Computed properties of Ta2Nb3As5 (R-3m)

Ta2Nb3As5 was built from Ta2Nb3N5 (R-3m; itself made from NbN by substitution) by replacing N by As.

How was it computed?
The geometry is from r2SCAN (VASP, 520 eV cutoff) under symmetry constraints. Values from PBEsol (VASP) follow a separate relaxation.

Computing times, on virtual CPUs of a shared Intel Xeon server
Method | k-points | One run
r2SCAN (VASP) | 10×10×10 | 5.8 min on 12 CPUs
PBEsol (VASP) | 10×10×10 | 2.4 min on 8 CPUs
LAK (VASP) | 10×10×10 | 18 min on 8 CPUs
One run is the wall time to compute the 10-atom cell from scratch, at fixed geometry with those k-points, plus any analysis of its bands, orbitals and charges, which differs between methods.

A machine-learned potential finds that this structure, once disturbed, distorts and gains at least 285 meV per atom. The density of states is a broadened average over interpolated bands, and can be 20% or more from the value at the Fermi level itself.

Where are the atoms?
The crystal is trigonal (R-3m). Its primitive cell in JSON:
{"lattice_angstrom": [[1.8681, 3.2357, 0.0], [-1.8681, 3.2357, 0.0], [0.0, -2.1571, 15.1148]], "species": ["As", "As", "As", "As", "As", "Nb", "Nb", "Nb", "Ta", "Ta"], "fractional": [[0.8004, 0.8004, 0.4012], [0.4007, 0.4007, 0.202], [0.0, 0.0, 0.0], [0.5993, 0.5993, 0.798], [0.1996, 0.1996, 0.5988], [0.6958, 0.6958, 0.0875], [0.3042, 0.3042, 0.9125], [0.5, 0.5, 0.5], [0.1022, 0.1022, 0.3065], [0.8978, 0.8978, 0.6935]]}

What is known of its stability?
At 0 K, the machine-learned potential PET-OMAD-S finds it unstable, with imaginary vibration at the zone centre (down to 42i cm⁻¹).

What does the calculation predict?
Property | Method and value
Formation energy (eV/atom) | r2SCAN gives −0.230, PBEsol gives −0.180
Volume per atom (Å³) | r2SCAN gives 18.27, PBEsol gives 17.72
Density of states at E_F (states/eV per atom) | r2SCAN gives 0.75, PBEsol gives 0.79

It has no band gap in r2SCAN, and the states at the Fermi level are mainly Nb d and Ta d.